Trigonal AgPtCu from first principles

AgPtCu was modelled from CoPtCu (P3m1; itself made from Cu by substitution) by replacing Co by Ag.

Method
We optimised the atoms and lattice with plane-wave PBEsol in VASP, keeping the symmetry. For comparison we relaxed it with the machine-learned potential PET-OMat-S.

Computing times, on virtual CPUs of a shared server
Method | k-points | One run
PBEsol (VASP) | 17×17×6 | 71 s on 1 CPU
PET-OMat-S | n/a | under 1 s on 1 CPU
One run is the wall time to compute the 3-atom cell from scratch, at fixed geometry with those k-points, plus any analysis of its bands, orbitals and charges, which differs between methods.

The density of states is a broadened average over interpolated bands, and can be 20% or more from the value at the Fermi level itself. The Fermi velocity is from interpolated bands, which at times puts it 10 to 20% too low.

Structure
The crystal is trigonal (P3m1). Its primitive cell in POSCAR format:
AgPtCu
1.0
2.7372 0 0
-1.3686 2.3705 0
0 0 6.639
Ag Cu Pt
1 1 1
Direct
0 0 0.9878
0.3333 0.6667 0.6636
0.6667 0.3333 0.3485

Properties
Formation energy (eV/atom): PBEsol gives −0.041, PET-OMat-S gives −0.049
Volume per atom (Å³): PBEsol gives 14.36, PET-OMat-S gives 15.04
Bulk modulus (GPa): PET-OMat-S gives 151
Density of states at E_F (states/eV per atom): PBEsol gives 0.36
Mean Fermi velocity (10⁵ m/s): PBEsol gives 8.5

It has no band gap in PBEsol.

Stability
At 0 K, PET-OMat-S finds no imaginary vibration in a supercell of 12 atoms.